Trigonal CdHgBe5S7 from first principles

CdHgBe5S7 was derived from CdHgZn5Te7 (R3m; itself made from ZnTe by substitution) by replacing Te by S, then replacing Zn by Be.

Method
Structure relaxed by r2SCAN in a DFT program. Also run on that structure: the hybrid HSE06. Relaxed separately: PBEsol.

Computing times, on virtual CPUs of a shared Intel Xeon server
Method | k-points | One run
r2SCAN | 8×8×8 | 3.7 min on 4 CPUs
PBEsol | 8×8×8 | 3 min on 2 CPUs
HSE06 | 4×4×4 | 3.9 min on 2 CPUs
HSEsol | 4×4×4 | 4 min on 2 CPUs
One run is the wall time to compute the 14-atom cell from scratch, at fixed geometry with those k-points, plus any analysis of its bands, orbitals and charges, which differs between methods.

Spin-orbit coupling is left out of the properties listed below, though the crystal holds Hg. The formation energy's elemental references include the S8 molecule.

Structure
The crystal is trigonal (R3m). Its primitive cell in extended XYZ format, in Å:
14
Lattice="3.6042 0 0 -1.8021 -3.1213 0 0 2.0809 -21.4176" pbc="T T T"
Be 0 -2.081 -1.5
Be 0 0 -4.271
Be 1.802 1.04 -10.863
Be 0 0 -13.622
Be 1.802 1.04 -20.16
Cd 1.802 -1.04 -16.786
S 0 0 -2.185
S 1.802 -1.04 -4.93
S 0 -2.081 -8.799
S 0 0 -11.538
S 1.802 -1.04 -14.297
S 1.802 1.04 -18.095
S 0 0 -20.837
Hg 1.802 -1.04 -7.394

Stability
At 0 K, r2SCAN finds no imaginary vibration at the zone centre, though the machine-learned potential PET-OMAD-S+D3(BJ) finds a vibration that is very soft or unstable.

Properties
Band gap (eV): r2SCAN gives 1.65, HSE06 gives 2.26, PBEsol gives 1.31
Formation energy (eV/atom): r2SCAN gives −0.915, PBEsol gives −0.800
Volume per atom (Å³): r2SCAN gives 17.21, PBEsol gives 16.83
Mean static permittivity: r2SCAN gives 9.9, PBEsol gives 10.1
Bulk modulus (GPa): PBEsol gives 81
Harmonic-mean electron mass (m_e): r2SCAN gives 0.510, PBEsol gives 0.397

In r2SCAN the gap is direct; the valence edge is mainly S p.